Orthorhombic Mg2LaScMn4Al2 from first principles

This crystal was built from MgLaCu2Al (I-4m2) by replacing Cu by Mn, then replacing 50% of the La by Sc in an ordered pattern.

Our DFT code relaxed the cell in PBEsol, with our DFT code's soft PAW datasets, plane waves to 420 eV, Gaussian smearing of 0.1 eV. That geometry also served for r2SCAN+SOC (VASP). A copy was also relaxed with the machine-learned potential PET-OMat-S.

Computing times, on virtual CPUs of a shared AMD EPYC server
Method | k-points | One run
PBEsol (our DFT code) | 6×6×6 | 2 min on 1 CPU
r2SCAN (Quantum ESPRESSO) | 6×6×6 | not given
r2SCAN+SOC (VASP) | 6×6×6 | not given
PET-OMat-S | n/a | under 1 s on 1 CPU
PBEsol+DMFT (w2dynamics) | 6×6×6 | not given
One run is the wall time to compute the 10-atom cell from scratch, at fixed geometry with those k-points, plus any analysis of its bands, orbitals and charges, which differs between methods. DMFT's k-points and times are for primitive cells, which can have fewer atoms, and one run covers its bands and all the iterations of its loop.

The formation energy's elemental references include antiferromagnetic fcc Mn. The spins were started parallel, and another order may lie lower.

data_Mg2LaScMn4Al2
_symmetry_space_group_name_H-M 'C222'
_symmetry_Int_Tables_number 21
_cell_length_a 5.859
_cell_length_b 10.251
_cell_length_c 5.874
_cell_angle_alpha 90
_cell_angle_beta 90
_cell_angle_gamma 90
loop_
_atom_site_label
_atom_site_fract_x
_atom_site_fract_y
_atom_site_fract_z
Mg1 0.25 0.25 0.244
Al1 0.25 0.75 0.2449
Mn1 0 0.0942 0.5
Mn2 0 0.4087 0
Sc1 0 0 0
La1 0 0.5 0.5

Formation energy (eV/atom): PBEsol gives 0.197, PET-OMat-S gives 0.137
Spin moment per atom (μB): PBEsol gives 0.42, r2SCAN+SOC gives 0.79
Volume per atom (Å³): PBEsol gives 17.64, PET-OMat-S gives 18.27
Bulk modulus (GPa): PBEsol gives 83, PET-OMat-S gives 69

It has no band gap in PBEsol, and the states at the Fermi level are mainly Mn d. r2SCAN in our DFT code has no result, as it relaxes the crystal to another structure. OFR2 in the program VASP has no result, as it failed a test of convergence. Dynamical mean-field theory (PBEsol+DMFT in w2dynamics; U = 6 eV and J = 0.76 eV on Mn d; no 4f states) describes the paramagnet at 600 K. Such results depend on U and J. The paramagnet is a metal whose quasiparticles are damped, so its mass enhancement is rough. It has a mass enhancement of 2.8 and unscreened d moments of up to 1.7 μB.

At 0 K, PBEsol finds no imaginary vibration at the zone centre. In PBEsol it is unstable against its elements.